Computed properties of Li2MgAg4Zn (R-3m)

This crystal was built from Li2MgAg4Cd (R-3m; itself made from LiAu2Cd by substitution) by replacing Cd by Zn.

How was it computed?
Structure relaxed by PBE in a DFT program. Relaxed separately: the machine-learned potential PET-OMAD-S.

Computing times, on virtual CPUs of a shared Intel Xeon (Granite Rapids) server
Method | k-points | One run
PBE | 9×9×9 | 91 s on 1 CPU
r2SCAN | 9×9×9 | 2.8 min on 1 CPU
PET-OMAD-S | n/a | under 1 s on 1 CPU
One run is the wall time to compute the 8-atom cell from scratch, at fixed geometry with those k-points, plus any analysis of its bands, orbitals and charges, which differs between methods.

The density of states is a broadened average over interpolated bands, and can be 20% or more from the value at the Fermi level itself.

Where are the atoms?
data_Li2MgAg4Zn
_symmetry_space_group_name_H-M 'R-3m'
_symmetry_Int_Tables_number 166
_cell_length_a 4.546
_cell_length_b 4.546
_cell_length_c 22.302
_cell_angle_alpha 90
_cell_angle_beta 90
_cell_angle_gamma 120
loop_
_atom_site_label
_atom_site_fract_x
_atom_site_fract_y
_atom_site_fract_z
Li1 0 0 0.2498
Mg1 0 0 0.5
Ag1 0 0 0.3723
Ag2 0 0 0.1214
Zn1 0 0 0

What is known of its stability?
At 0 K, PBE finds no imaginary vibration at the zone centre.

What does the calculation predict?
Formation energy (eV/atom): PBE gives −0.215, PET-OMAD-S gives −0.198
Volume per atom (Å³): PBE gives 16.63, PET-OMAD-S gives 15.66
Bulk modulus (GPa): PBE gives 59, PET-OMAD-S gives 67
Density of states at E_F (states/eV per atom): PBE gives 0.30
Shear modulus (GPa): PBE gives 18, PET-OMAD-S gives 18
Highest phonon at Γ (cm⁻¹): PBE gives 326, PET-OMAD-S gives 356

It has no band gap in PBE.